Crystal record: Mg4SSe2Te (Amm2)

This crystal was modelled from Zn4SSe2Te (Amm2; itself made from Zn2SSe by substitution) by replacing Zn by Mg.

Structure relaxed by LDA in the program VASP. Also run on that structure: the hybrid HSE06@PBE (GPAW). Relaxed separately: the machine-learned potential PET-OMAD-S.

Computing times, on virtual CPUs of a shared server
Method | k-points | One run
LDA (VASP) | 6×4×4 | not given
HSE06@PBE (GPAW) | 3×2×2 | 56 s on 2 CPUs
PET-OMAD-S | n/a | under 1 s on 1 CPU
One run is the wall time to compute the 8-atom cell from scratch, at fixed geometry with those k-points, plus any analysis of its bands, orbitals and charges, which differs between methods.

Spin-orbit coupling is left out of the properties listed below, though the crystal holds Te. The formation energy's elemental references include the S8 molecule.

The crystal is orthorhombic (Amm2). Its primitive cell in JSON:
{"lattice_angstrom": [[4.1927, 0.0, 0.0], [0.0, 4.2032, 5.9282], [0.0, -4.2032, 5.9282]], "species": ["S", "Mg", "Mg", "Mg", "Mg", "Se", "Se", "Te"], "fractional": [[0.5, 0.7494, 0.7494], [0.5, 0.1076, 0.6467], [0.0, 0.1116, 0.1116], [0.5, 0.6467, 0.1076], [0.0, 0.6333, 0.6333], [0.0, 0.2542, 0.7448], [0.0, 0.7448, 0.2542], [0.5, 0.2524, 0.2524]]}

At 0 K, LDA finds no imaginary vibration at the zone centre.

Property | Method and value
Band gap (eV) | LDA gives 1.63, HSE06@PBE gives 2.64
Formation energy (eV/atom) | LDA gives −1.175, PET-OMAD-S gives −1.138
Volume per atom (Å³) | LDA gives 26.12, PET-OMAD-S gives 26.84
Mean static permittivity | LDA gives 7.4
Bulk modulus (GPa) | LDA gives 49, PET-OMAD-S gives 44
Harmonic-mean electron mass (m_e) | LDA gives 0.203

In LDA the gap is direct; the valence edge is mainly Te p; the conduction edge is mainly Mg s, Se s and S s.